Relaxed structures from a DFT study of Br on O's site in SiO2 (P3221)

They can include metastable forms and reference structures, such as a clean host or a free molecule. Learned potentials proposed many of the starting structures, and made any amorphous part.

A periodic cell (BrO47Si24, charge -1), relaxed in HSE06:
72
Lattice="-4.9196 -8.521 0 -9.8392 0 0 0 0 -10.8317" pbc="T T T"
Si -13.479 -6.409 -10.82
Si -5.982 -1.992 -10.809
Si -0.986 -1.642 -10.755
O -7.004 -6.794 -10.382
O -4.486 -1.783 -10.258
O -9.216 -1.649 -10.3
O -12.025 -6.094 -10.205
Si -5.992 -7.955 -9.712
O -4.55 -7.118 -9.712
O -9.533 -6.791 -9.709
O -2.024 -2.343 -9.648
O -6.889 -2.357 -9.529
Si -10.964 -6.47 -9.061
Si -3.485 -2.165 -9.044
Si -8.395 -2.096 -9.011
O -9.048 -3.421 -8.377
O -11.418 -7.783 -8.252
O -3.93 -3.542 -8.315
O -6.373 -8.058 -8.109
Br -6.464 -5.233 -8.122
O -10.894 -5.243 -8.024
O -3.59 -1.018 -7.903
O -8.39 -0.994 -7.816
Si -10.012 -4.116 -7.307
Si -4.995 -4.008 -7.208
Si -12.417 -8.363 -7.137
Si -2.612 0 -7.121
O -5.914 -2.786 -6.716
O -8.444 -7.311 -6.552
O -10.999 -3.055 -6.606
O -13.341 -7.193 -6.534
O -9.127 -4.782 -6.143
O -4.221 -4.734 -5.987
O -6.639 -0.439 -5.898
O -1.914 -0.691 -5.837
Si -8.592 -6.131 -5.463
Si -6.122 -1.883 -5.412
Si -3.703 -6.129 -5.343
Si -1.277 -2.072 -5.333
O -7.177 -5.776 -4.781
O -4.67 -1.85 -4.749
O -9.671 -1.817 -4.679
O -12.156 -5.868 -4.57
O -7.174 -2.542 -4.39
O -4.79 -6.71 -4.304
O -9.639 -6.581 -4.329
O -2.251 -2.719 -4.218
Si -6.245 -6.456 -3.656
Si -3.714 -2.443 -3.604
Si -8.562 -2.287 -3.605
Si -11.02 -6.378 -3.531
O -6.939 -7.835 -3.224
O -11.415 -7.834 -2.963
O -4.247 -3.803 -2.929
O -8.996 -3.632 -2.862
O -3.725 -1.281 -2.514
O -8.344 -1.116 -2.534
O -6.118 -5.493 -2.366
O -10.868 -5.324 -2.323
Si -2.729 -0.128 -2.02
Si -7.426 -0.002 -1.844
Si -5.154 -4.377 -1.716
Si -9.858 -4.244 -1.618
O -13.325 -7.399 -1.254
O -1.537 -0.869 -1.282
O -8.667 -7.667 -1.242
O -6.023 -3.184 -1.071
O -10.638 -3.14 -0.805
O -8.799 -5.086 -0.701
O -6.509 -0.643 -0.682
O -4.25 -5.024 -0.554
Si -8.491 -6.548 -0.092

A periodic cell (BrO47Si24, charge +1), relaxed in DD-RSH-CAM:
72
Lattice="-4.9196 -8.521 0 -9.8392 0 0 0 0 -10.8317" pbc="T T T"
Si -6.109 -2.084 -10.816
O -7.093 -6.359 -10.386
O -12.02 -6.047 -10.187
O -4.691 -1.863 -10.126
O -9.571 -1.684 -10.086
O -2.181 -2.458 -9.778
O -4.6 -6.784 -9.7
O -9.565 -6.733 -9.717
O -7.152 -2.498 -9.683
Si -6.098 -6.83 -9.277
Si -3.576 -2.241 -9.071
Si -10.992 -6.475 -9.047
Si -8.543 -2.177 -8.976
O -6.522 -8.026 -8.363
O -11.475 -7.803 -8.322
O -3.94 -3.616 -8.311
O -9.08 -3.501 -8.276
O -10.902 -5.314 -7.968
Br -6.56 -5.112 -7.855
O -8.356 -1.065 -7.851
O -3.514 -1.125 -7.936
Si -12.397 -8.439 -7.192
Si -10.007 -4.244 -7.213
Si -2.588 -0.063 -7.208
Si -4.78 -3.991 -7.047
O -8.386 -7.42 -6.578
O -13.361 -7.337 -6.559
O -10.951 -3.192 -6.494
O -5.66 -2.846 -6.461
O -9.096 -4.975 -6.126
O -1.701 -0.715 -6.071
O -4.071 -4.894 -5.999
O -6.566 -0.491 -6.011
Si -8.587 -6.316 -5.43
Si -3.641 -6.304 -5.355
Si -1.216 -2.064 -5.375
Si -6.033 -1.804 -5.3
O -7.188 -6.045 -4.722
O -9.647 -1.807 -4.693
O -12.092 -6.072 -4.645
O -4.687 -1.562 -4.503
O -7.146 -2.434 -4.363
O -9.63 -6.793 -4.334
O -4.745 -6.777 -4.321
O -2.286 -2.544 -4.301
Si -11 -6.516 -3.575
Si -6.152 -6.534 -3.612
Si -8.547 -2.241 -3.625
Si -3.644 -2.272 -3.525
O -4.223 -3.641 -2.962
O -11.461 -7.864 -2.87
O -6.662 -7.888 -2.948
O -8.971 -3.613 -2.944
O -6.014 -5.429 -2.475
O -10.844 -5.35 -2.495
O -8.411 -1.116 -2.507
O -3.4 -1.297 -2.308
Si -9.895 -4.262 -1.822
Si -5.093 -4.319 -1.809
Si -2.582 -0.053 -1.783
Si -7.48 -0.044 -1.795
O -8.575 -7.552 -1.189
O -13.332 -7.471 -1.109
O -6.002 -3.24 -1.075
O -10.748 -3.116 -1.112
O -8.981 -4.995 -0.734
O -4.136 -4.987 -0.715
O -6.576 -0.736 -0.682
O -1.585 -0.594 -0.652
Si -8.603 -6.396 -0.104
Si -13.425 -6.309 -0.038
Si -10.937 -1.977 -0.014

A periodic cell (BrO47Si24, net moment 1 μB), relaxed in DD-RSH-CAM:
72
Lattice="-4.9196 -8.521 0 -9.8392 0 0 0 0 -10.8317" pbc="T T T"
O -7.085 -6.315 -10.447
O -12.041 -6.02 -10.17
O -4.682 -1.97 -10.207
O -9.536 -1.694 -10.131
O -9.579 -6.724 -9.78
O -2.159 -2.42 -9.82
O -4.643 -6.775 -9.742
O -7.159 -2.558 -9.747
Si -6.136 -6.684 -9.232
Si -10.988 -6.487 -9.071
Si -3.569 -2.257 -9.118
Si -8.528 -2.222 -9.018
O -6.542 -7.999 -8.445
O -11.461 -7.841 -8.387
O -3.85 -3.577 -8.267
O -9.126 -3.52 -8.328
O -3.563 -1.05 -8.068
O -10.871 -5.373 -7.942
O -8.305 -1.131 -7.882
Br -6.483 -5.085 -7.846
Si -2.599 -0.04 -7.308
Si -12.363 -8.482 -7.241
Si -9.977 -4.277 -7.22
Si -4.11 -3.532 -6.677
O -8.41 -7.453 -6.595
O -13.344 -7.403 -6.61
O -10.918 -3.244 -6.465
O -5.557 -2.878 -6.396
O -1.718 -0.753 -6.192
O -9.061 -4.976 -6.124
O -6.522 -0.501 -6.057
O -4.054 -4.976 -6.018
Si -8.547 -6.33 -5.464
Si -13.46 -6.365 -5.411
Si -1.237 -2.055 -5.418
Si -6.014 -1.81 -5.312
O -7.144 -6.085 -4.764
O -12.058 -6.163 -4.702
O -9.674 -1.755 -4.724
O -4.705 -6.867 -4.356
O -7.182 -2.414 -4.419
O -4.74 -1.499 -4.406
O -9.58 -6.783 -4.338
O -2.277 -2.466 -4.284
Si -6.111 -6.585 -3.667
Si -8.567 -2.201 -3.671
Si -10.968 -6.525 -3.608
Si -3.647 -2.237 -3.509
O -6.659 -7.923 -2.997
O -8.987 -3.573 -2.982
O -4.2 -3.637 -2.994
O -11.406 -7.852 -2.851
O -10.858 -5.315 -2.567
O -8.402 -1.076 -2.556
O -5.956 -5.474 -2.539
O -3.384 -1.31 -2.26
Si -5.07 -4.348 -1.858
Si -9.91 -4.24 -1.87
Si -7.452 -0.042 -1.806
Si -2.561 -0.043 -1.795
O -8.555 -7.532 -1.228
O -6.027 -3.29 -1.152
O -10.753 -3.094 -1.151
O -13.287 -7.475 -1.099
O -9.001 -4.987 -0.793
O -4.11 -4.994 -0.762
O -6.562 -0.79 -0.72
O -1.531 -0.563 -0.692
Si -8.584 -6.372 -0.14
Si -13.442 -6.31 -0.029
Si -6.11 -2.154 -0.038
Si -10.914 -1.95 -0.047

A periodic cell (BrO47Si24, charge -1), relaxed in DD-RSH-CAM:
72
Lattice="-4.9196 -8.521 0 -9.8392 0 0 0 0 -10.8317" pbc="T T T"
Si -13.504 -6.449 -10.824
Si -5.993 -2.02 -10.807
Si -1.006 -1.664 -10.749
O -7.082 -6.782 -10.322
O -4.539 -1.805 -10.204
O -9.28 -1.636 -10.236
O -12.107 -6.12 -10.139
O -4.627 -7.137 -9.782
O -9.619 -6.8 -9.792
Si -6.058 -7.943 -9.718
O -2.075 -2.351 -9.701
O -6.947 -2.327 -9.573
Si -10.984 -6.443 -9.068
Si -3.492 -2.15 -9.045
Si -8.408 -2.055 -8.999
O -3.901 -3.485 -8.26
O -9.018 -3.35 -8.311
O -11.399 -7.701 -8.186
Br -6.405 -5.196 -8.16
O -6.37 -8.026 -8.109
O -10.833 -5.19 -8.103
O -3.54 -0.985 -7.947
O -8.341 -0.929 -7.858
Si -9.969 -4.122 -7.313
Si -4.949 -3.998 -7.189
Si -12.389 -8.343 -7.126
Si -2.579 -0.004 -7.131
O -5.866 -2.816 -6.666
O -10.946 -3.118 -6.554
O -8.393 -7.356 -6.508
O -13.304 -7.217 -6.475
O -9.09 -4.856 -6.214
O -4.187 -4.764 -6.013
O -1.893 -0.755 -5.9
O -6.628 -0.482 -5.936
Si -8.601 -6.166 -5.469
Si -6.152 -1.904 -5.409
Si -3.708 -6.136 -5.332
Si -1.298 -2.111 -5.337
O -7.237 -5.807 -4.733
O -4.761 -1.863 -4.67
O -9.746 -1.85 -4.615
O -12.205 -5.887 -4.513
O -7.256 -2.537 -4.458
O -9.698 -6.559 -4.387
O -4.836 -6.669 -4.342
O -2.331 -2.721 -4.287
Si -6.255 -6.438 -3.653
Si -3.735 -2.423 -3.6
Si -8.58 -2.264 -3.606
Si -11.024 -6.347 -3.532
O -6.883 -7.808 -3.165
O -11.377 -7.77 -2.905
O -4.24 -3.747 -2.878
O -8.959 -3.567 -2.796
O -3.662 -1.244 -2.564
O -8.289 -1.063 -2.613
O -6.092 -5.453 -2.412
O -10.825 -5.264 -2.382
Si -2.681 -0.134 -2.014
Si -7.385 -0.005 -1.856
Si -5.136 -4.383 -1.715
Si -9.837 -4.231 -1.617
O -1.528 -0.915 -1.279
O -8.607 -7.698 -1.225
O -13.27 -7.453 -1.208
O -5.986 -3.235 -1.014
O -10.594 -3.157 -0.772
O -8.819 -5.133 -0.742
O -6.488 -0.717 -0.747
O -4.246 -5.096 -0.611
Si -8.525 -6.568 -0.103

A periodic cell (BrO47Si24, charge -1), relaxed in r2SCAN:
72
Lattice="-4.9196 -8.521 0 -9.8392 0 0 0 0 -10.8317" pbc="T T T"
Si -13.482 -6.404 -10.818
Si -5.974 -1.983 -10.806
Si -0.968 -1.631 -10.749
O -6.997 -6.79 -10.387
O -4.467 -1.784 -10.269
O -9.186 -1.649 -10.31
O -12.022 -6.094 -10.208
Si -5.988 -7.955 -9.711
O -4.539 -7.129 -9.705
O -9.531 -6.835 -9.72
O -2 -2.356 -9.637
O -6.871 -2.344 -9.513
Si -10.959 -6.486 -9.066
Si -3.472 -2.181 -9.049
Si -8.386 -2.096 -9.006
O -9.042 -3.426 -8.382
O -11.429 -7.797 -8.255
O -3.931 -3.562 -8.333
O -6.386 -8.058 -8.105
Br -6.499 -5.243 -8.103
O -10.879 -5.259 -8.025
O -3.592 -1.038 -7.896
O -8.406 -0.997 -7.804
Si -10.012 -4.116 -7.309
Si -4.995 -3.993 -7.207
Si -12.438 -8.352 -7.134
Si -2.627 -0.003 -7.114
O -5.905 -2.751 -6.737
O -8.463 -7.311 -6.558
O -11.009 -3.051 -6.615
O -13.358 -7.164 -6.549
O -9.126 -4.77 -6.131
O -4.218 -4.7 -5.969
O -6.661 -0.42 -5.885
O -1.918 -0.688 -5.832
Si -8.589 -6.127 -5.461
Si -6.124 -1.866 -5.418
Si -3.695 -6.106 -5.34
Si -1.286 -2.076 -5.333
O -7.16 -5.782 -4.795
O -4.671 -1.831 -4.751
O -9.677 -1.834 -4.677
O -12.134 -5.865 -4.577
O -7.169 -2.554 -4.403
O -4.77 -6.69 -4.285
O -9.618 -6.579 -4.309
O -2.264 -2.735 -4.225
Si -6.242 -6.467 -3.661
Si -3.727 -2.452 -3.605
Si -8.556 -2.304 -3.607
Si -11.009 -6.38 -3.522
O -6.924 -7.862 -3.255
O -11.411 -7.839 -2.958
O -4.279 -3.814 -2.942
O -8.976 -3.658 -2.862
O -3.727 -1.299 -2.5
O -8.342 -1.127 -2.533
O -6.148 -5.51 -2.359
O -10.868 -5.331 -2.304
Si -2.729 -0.13 -2.038
Si -7.434 -0.002 -1.842
Si -5.182 -4.383 -1.715
Si -9.854 -4.244 -1.611
O -8.656 -7.631 -1.283
O -13.333 -7.387 -1.264
O -1.534 -0.85 -1.273
O -6.04 -3.176 -1.073
O -10.636 -3.122 -0.821
O -8.802 -5.07 -0.664
O -6.508 -0.63 -0.675
O -4.274 -5.022 -0.547
Si -8.486 -6.548 -0.094
